CoNiCu (Fmm2)

The starting structure is that of Cu (I4/mmm), with 1/3 of the Cu replaced by Co and 1/3 of the Cu replaced by Ni in one ordered arrangement.

Method
We optimised the atoms and lattice with plane-wave PBE, keeping the symmetry. We then ran r2SCAN on the result. For comparison we relaxed it with the machine-learned potential PET-OMat-S.

Computing times, on virtual CPUs of a shared Intel Xeon (Granite Rapids) server
Method | k-points | One run
PBE | 16×16×16 | 2.4 min on 4 CPUs
r2SCAN | 16×16×16 | 2.3 min on 6 CPUs
PET-OMat-S | n/a | under 1 s on 1 CPU
One run is the wall time to compute the 3-atom cell from scratch, at fixed geometry with those k-points, plus any analysis of its bands, orbitals and charges, which differs between methods.

A machine-learned potential finds that this structure, once disturbed, distorts and gains at least 65 meV per atom. The density of states is a broadened average over interpolated bands, and can be 20% or more from the value at the Fermi level itself. The Fermi velocity is from interpolated bands, which at times puts it 10 to 20% too low. Bulk CoNiCu was computed with parallel spins. At its relaxed geometry under PBE, the lower of two antiparallel starts ends within 15 meV per magnetic atom, so the true order is left open.

Structure
The crystal is orthorhombic (Fmm2). Its primitive cell in POSCAR format:
CoNiCu
1.0
1.3046 2.0742 0
-1.3046 2.0742 0
1.3046 0 6.3026
Co Ni Cu
1 1 1
Direct
0.003 0.997 0.994
0.6642 0.3358 0.6716
0.3328 0.6672 0.3344

Stability
At 0 K, PET-OMat-S finds it unstable, with imaginary vibration at the zone centre (down to 109i cm⁻¹). In PBE it is unstable against its elements.

Properties
Property | Method and value
Formation energy (eV/atom) | PBE gives 0.127, PET-OMat-S gives 0.124
Spin moment per atom (μB) | PBE gives 0.74, r2SCAN gives 0.86
Volume per atom (Å³) | PBE gives 11.37, PET-OMat-S gives 11.24
Density of states at E_F (states/eV per atom) | PBE gives 1.23, r2SCAN gives 0.83
Mean Fermi velocity (10⁵ m/s) | PBE gives 2.7, r2SCAN gives 3.7

It has no band gap in PBE, and the states at the Fermi level are mainly Co d and Ni d.